Relaxed structures: Al2PSb

Films of Al2PSb with (11-20) faces were cut to different thicknesses. Each has the bulk's composition, and bare surfaces. Indices refer to the conventional cell of the ordered crystal (P3m1). The in-plane lattice was held at the bulk's, and all atoms relaxed.

The (11-20) surface of Al2PSb (P3m1), 10.2 Å film, relaxed in PBEsol (VASP):
20
Lattice="6.7718 0 0 0 7.0928 0 0 0 21.1901" pbc="T T F"
Sb 4.259 3.756 5.995
P 0.852 1.19 6.642
Al 3.099 1.635 6.944
Al 6.557 3.178 7.189
Al 3.29 4.58 8.362
Sb 4.334 7.004 8.459
Al 0.252 0.014 8.594
P 0.903 4.739 8.612
Al 3.298 1.081 10.595
P 0.911 1.162 10.595
Al 0.253 3.518 10.595
Sb 4.315 3.518 10.595
Al 0.252 0.014 12.596
P 0.903 4.739 12.578
Sb 4.334 7.004 12.731
Al 3.29 4.58 12.828
Al 6.557 3.178 14.002
Al 3.099 1.635 14.246
P 0.852 1.19 14.549
Sb 4.259 3.756 15.195

The (11-20) surface of Al2PSb (P3m1), 12.3 Å film, relaxed in PBEsol (VASP):
24
Lattice="6.7718 0 0 0 7.0928 0 0 0 23.2376" pbc="T T F"
Sb 4.248 3.731 5.902
P 0.851 1.225 6.747
Al 3.107 1.665 7.002
Al 6.509 3.213 7.206
Al 3.261 4.6 8.239
Sb 4.316 7.001 8.521
P 0.892 4.751 8.618
Al 0.235 0.013 8.668
Sb 4.317 3.496 10.422
Al 0.236 3.517 10.6
Al 3.291 1.085 10.662
P 0.903 1.168 10.678
Al 3.291 4.632 12.576
P 0.903 4.714 12.56
Al 0.236 7.064 12.638
Sb 4.317 7.042 12.815
P 0.892 1.204 14.62
Al 0.235 3.559 14.57
Sb 4.316 3.455 14.716
Al 3.261 1.053 14.999
Al 6.509 6.759 16.032
Al 3.107 5.211 16.235
P 0.851 4.771 16.491
Sb 4.248 0.184 17.336
